Relaxed structures: Ga3BP4

The B and Ga atoms of Ga3BP4 were arranged in different patterns on the sites that they share. All patterns used one cell of 16 atoms with 8 of these sites, and the atoms and the lattice relaxed.

Ga3BP4 (P-4m2), P-4m2 order, relaxed in PBEsol (VASP):
{"group": "P-4m2", "cell": {"a": 3.653, "c": 10.63}, "sites": [["B", "1c", 0.5, 0.5, 0.5], ["Ga", "1b", 0.5, 0.5, 0], ["Ga", "2e", 0, 0, 0.2664], ["P", "2g", 0, 0.5, 0.4015], ["P", "2g", 0, 0.5, 0.8666]]}

Ga3BP4 (I-42m), I-42m order, relaxed in PBEsol (VASP):
{"group": "I-42m", "cell": {"a": 5.21, "c": 20.736}, "sites": [["B", "4e", 0, 0, 0.3773], ["Ga", "4c", 0, 0.5, 0], ["Ga", "4d", 0, 0.5, 0.25], ["Ga", "4e", 0, 0, 0.1289], ["P", "8i", 0.2152, 0.2152, 0.3177], ["P", "8i", 0.2293, 0.2293, 0.5685]]}
